Relaxed structures: SiGe

In SiGe, every Ge atom was replaced by C or Sn. Each began in the structure of SiGe, and the atoms and the lattice relaxed within its symmetry.

SiGe (Fmmm), relaxed in PBEsol (GPAW):
{"group": "Fmmm", "cell": {"a": 3.921, "b": 9.514, "c": 9.731}, "sites": [["Ge", "8i", 0, 0, 0.1761], ["Si", "8h", 0, 0.1813, 0]]}

SiC (Fmmm), unstable to distortion according to a learned potential, relaxed in PBEsol (GPAW):
{"group": "Fmmm", "cell": {"a": 2.542, "b": 7.571, "c": 9.406}, "sites": [["C", "8h", 0, 0.1964, 0], ["Si", "8i", 0, 0, 0.1363]]}

SiSn (Fmmm), relaxed in PBEsol (GPAW):
{"group": "Fmmm", "cell": {"a": 4.16, "b": 9.899, "c": 10.934}, "sites": [["Si", "8h", 0, 0.1881, 0], ["Sn", "8i", 0, 0, 0.1677]]}
